MgLuYAl (F-43m)

The starting structure is that of MgLu2Al (Fm-3m), with half of the Lu replaced by Y in one ordered arrangement.

How was it computed?
We optimised the atoms and lattice with plane-wave PBEsol in VASP, keeping the symmetry. For comparison we relaxed it with the machine-learned potential PET-OMat-S.

Computing times, on virtual CPUs of a shared server
Method | k-points | One run
PBEsol (VASP) | 9×9×9 | 62 s on 1 CPU
PET-OMat-S | n/a | under 1 s on 1 CPU
One run is the wall time to compute the 4-atom cell from scratch, at fixed geometry with those k-points, plus any analysis of its bands, orbitals and charges, which differs between methods.

The density of states is a broadened average over interpolated bands, and can be 20% or more from the value at the Fermi level itself. The Fermi velocity is from interpolated bands, which at times puts it 10 to 20% too low.

Where are the atoms?
The crystal is cubic (F-43m). Its primitive cell in extended XYZ format, in Å:
4
Lattice="0 3.6009 3.6009 3.6009 0 3.6009 3.6009 3.6009 0" pbc="T T T"
Mg 0 0 0
Al 3.601 3.601 3.601
Y 5.401 5.401 5.401
Lu 1.8 1.8 1.8

What does the calculation predict?
Property | PBEsol | PET-OMat-S
Formation energy (eV/atom) | −0.271 | −0.268
Volume per atom (Å³) | 23.34 | 24.08
Bulk modulus (GPa) | 60 | 54
Density of states at E_F (states/eV per atom) | 0.58 | n/a
Shear modulus (GPa) | 38 | 34
Debye temperature from elasticity (K) | 300 | 286
Highest phonon at Γ (cm⁻¹) | 243 | 235
Mean Fermi velocity (10⁵ m/s) | 3.7 | n/a

It has no band gap in PBEsol, and the states at the Fermi level are mainly Lu d and Y d.

What is known of its stability?
At 0 K, PBEsol finds no imaginary vibration at the zone centre.